Monoclinic LaInZnSe3 from first principles

This crystal was modelled from LaInZnTe3 (P21/m) by replacing Te by Se.

How was it computed?
Structure relaxed by HSE06 in our DFT code. Also run on that structure: AM05+U (VASP; U = 7.5 eV on Zn d). Relaxed separately: r2SCAN (our DFT code).

Computing times, on virtual CPUs of a shared AMD EPYC server
Method | k-points | One run
HSE06 (our DFT code) | 2×4×2 | 76 s on 2 CPUs
r2SCAN (our DFT code) | 3×6×3 | 1.8 min on 1 CPU
AM05+U (VASP) | 3×6×3 | not given
mBJ (VASP) | 3×6×3 | not given
One run is the wall time to compute the 12-atom cell from scratch, at fixed geometry with those k-points, plus any analysis of its bands, orbitals and charges, which differs between methods. Semilocal runs correct the energies, forces and stresses of HSE06 (our DFT code) for a coarse k-mesh, and a single run's time leaves them out.

The HSE06 k-mesh is coarse, which can put its gap about 0.05 eV off.

Where are the atoms?
The crystal is monoclinic (P21/m). Its primitive cell in POSCAR format:
LaInZnSe3
1.0
9.2615 0 0.4022
0 4.2623 0
-2.6027 0 9.3385
Zn In Se La
2 2 6 2
Direct
0.5804 0.75 0.6051
0.4196 0.25 0.3949
0.6929 0.75 0.1996
0.3071 0.25 0.8004
0.0626 0.75 0.8421
0.9374 0.25 0.1579
0.3128 0.75 0.4787
0.6872 0.25 0.5213
0.6148 0.75 0.8639
0.3852 0.25 0.1361
0.1645 0.75 0.1579
0.8355 0.25 0.8421

La has 6 Se at 2.99 to 3.10 Å; Zn has 4 Se at 2.46 to 2.56 Å; In has 3 Se at 3.17 to 3.20 Å.

What does the calculation predict?
Property | HSE06 | r2SCAN | AM05+U
Band gap (eV) | 1.72 | 1.30 | 1.14
Formation energy (eV/atom) | −1.248 | −1.260 | n/a
Volume per atom (Å³) | 31.09 | 30.64 | n/a
Bulk modulus (GPa) | 20 | 23 | n/a
Harmonic-mean electron mass (m_e) | 0.297 | 0.301 | n/a
Harmonic-mean hole mass (m_e) | 0.39 | 0.48 | n/a

In HSE06 the gap is indirect. mBJ in the program VASP disagrees on the harmonic-mean electron mass, giving 0.583 m_e.

What is known of its stability?
At 0 K, PBEsol in our DFT code finds no imaginary vibration at the zone centre.